Relaxed structures: C6H6Br2N2O

In C6H6Br2N2O, every N atom was replaced by P or As. Each began in the structure of C6H6Br2N2O, and the atoms and the lattice relaxed within its symmetry.

C6H6Br2N2O (P-1), relaxed in rVV10 (our DFT code):
{"group": "P-1", "cell": {"a": 7.324, "b": 7.539, "c": 7.732, "alpha": 72.58, "beta": 81.16, "gamma": 86.35}, "sites": [["Br", "2i", 0.3292, 0.7935, 0.9957], ["Br", "2i", 0.4397, 0.6014, 0.2948], ["C", "2i", 0.0884, 0.3279, 0.2335], ["C", "2i", 0.0904, 0.2404, 0.571], ["C", "2i", 0.1415, 0.1225, 0.7324], ["C", "2i", 0.1493, 0.199, 0.406], ["C", "2i", 0.2531, 0.0354, 0.4104], ["C", "2i", 0.2957, 0.9198, 0.5779], ["H", "2i", 0.0062, 0.3633, 0.5751], ["H", "2i", 0.1028, 0.1507, 0.8635], ["H", "2i", 0.1498, 0.4171, 0.9541], ["H", "2i", 0.2982, 0.9919, 0.288], ["H", "2i", 0.3143, 0.2631, 0.0669], ["H", "2i", 0.3705, 0.7881, 0.5896], ["N", "2i", 0.1851, 0.3219, 0.0723], ["N", "2i", 0.2414, 0.9662, 0.7329], ["O", "2i", 0.0515, 0.5703, 0.7543]]}

C6H6Br2N2O (P-1), relaxed in r2SCAN+D3(BJ) (VASP):
{"group": "P-1", "cell": {"a": 7.304, "b": 7.482, "c": 7.714, "alpha": 71.96, "beta": 80.85, "gamma": 86.63}, "sites": [["Br", "2i", 0.3274, 0.7974, 0.989], ["Br", "2i", 0.4365, 0.6096, 0.2861], ["C", "2i", 0.0887, 0.3284, 0.2323], ["C", "2i", 0.0894, 0.2394, 0.5697], ["C", "2i", 0.1407, 0.1211, 0.7313], ["C", "2i", 0.1492, 0.1987, 0.4051], ["C", "2i", 0.2536, 0.0357, 0.4098], ["C", "2i", 0.2959, 0.9195, 0.5777], ["H", "2i", 0.0044, 0.3616, 0.573], ["H", "2i", 0.1023, 0.1484, 0.8622], ["H", "2i", 0.1482, 0.4171, 0.9529], ["H", "2i", 0.2992, 0.9927, 0.2878], ["H", "2i", 0.3112, 0.2621, 0.0652], ["H", "2i", 0.3712, 0.7879, 0.5905], ["N", "2i", 0.1839, 0.3224, 0.0713], ["N", "2i", 0.2411, 0.9655, 0.7319], ["O", "2i", 0.0498, 0.5689, 0.7549]]}

C6H6Br2N2O (P-1), relaxed in HSE06+D3(BJ) (our DFT code):
{"group": "P-1", "cell": {"a": 7.42, "b": 7.613, "c": 7.701, "alpha": 71.72, "beta": 80.92, "gamma": 85.27}, "sites": [["Br", "2i", 0.3304, 0.7959, 0.9923], ["Br", "2i", 0.4338, 0.6099, 0.2853], ["C", "2i", 0.0883, 0.3273, 0.233], ["C", "2i", 0.0933, 0.2386, 0.5701], ["C", "2i", 0.1457, 0.1206, 0.7312], ["C", "2i", 0.1494, 0.1976, 0.406], ["C", "2i", 0.2518, 0.0356, 0.4111], ["C", "2i", 0.2955, 0.9209, 0.5787], ["H", "2i", 0.0103, 0.3609, 0.5733], ["H", "2i", 0.109, 0.1484, 0.8618], ["H", "2i", 0.1493, 0.4177, 0.9546], ["H", "2i", 0.2949, 0.9927, 0.2892], ["H", "2i", 0.3112, 0.2645, 0.0685], ["H", "2i", 0.3705, 0.7905, 0.5908], ["N", "2i", 0.1846, 0.3235, 0.0729], ["N", "2i", 0.2442, 0.9661, 0.7327], ["O", "2i", 0.049, 0.5731, 0.7548]]}

C6H6Br2As2O (P-1), relaxed in r2SCAN+D3(BJ) (VASP):
{"group": "P-1", "cell": {"a": 7.039, "b": 8.871, "c": 9.087, "alpha": 74.9, "beta": 67.67, "gamma": 84.6}, "sites": [["As", "2i", 0.2841, 0.0915, 0.9449], ["As", "2i", 0.3805, 0.7092, 0.6067], ["Br", "2i", 0.0066, 0.4447, 0.6321], ["Br", "2i", 0.0464, 0.3173, 0.9624], ["C", "2i", 0.1699, 0.9894, 0.1737], ["C", "2i", 0.2186, 0.0242, 0.2929], ["C", "2i", 0.3652, 0.1363, 0.2668], ["C", "2i", 0.3868, 0.1603, 0.4158], ["C", "2i", 0.4916, 0.204, 0.9636], ["C", "2i", 0.4947, 0.2169, 0.1105], ["H", "2i", 0.0526, 0.9019, 0.2091], ["H", "2i", 0.14, 0.9611, 0.4194], ["H", "2i", 0.3898, 0.7056, 0.8961], ["H", "2i", 0.4056, 0.723, 0.1499], ["H", "2i", 0.4461, 0.5582, 0.6995], ["H", "2i", 0.4965, 0.3256, 0.5586], ["O", "2i", 0.2778, 0.0886, 0.5528]]}

C6H6Br2As2O (P-1), relaxed in HSE06+D3(BJ) (our DFT code):
{"group": "P-1", "cell": {"a": 7.031, "b": 8.875, "c": 9.042, "alpha": 74.7, "beta": 67.5, "gamma": 84.08}, "sites": [["As", "2i", 0.287, 0.093, 0.9414], ["As", "2i", 0.3817, 0.709, 0.6083], ["Br", "2i", 0.0056, 0.4478, 0.6312], ["Br", "2i", 0.051, 0.3173, 0.9631], ["C", "2i", 0.1769, 0.9886, 0.1705], ["C", "2i", 0.2227, 0.0252, 0.2901], ["C", "2i", 0.3678, 0.1369, 0.2633], ["C", "2i", 0.3866, 0.1627, 0.4132], ["C", "2i", 0.4974, 0.2008, 0.9593], ["C", "2i", 0.4993, 0.2148, 0.1069], ["H", "2i", 0.0602, 0.9014, 0.2066], ["H", "2i", 0.1433, 0.9633, 0.4173], ["H", "2i", 0.3851, 0.7089, 0.9001], ["H", "2i", 0.401, 0.7255, 0.1544], ["H", "2i", 0.4421, 0.5587, 0.7073], ["H", "2i", 0.4914, 0.3307, 0.5548], ["O", "2i", 0.2753, 0.0952, 0.5495]]}
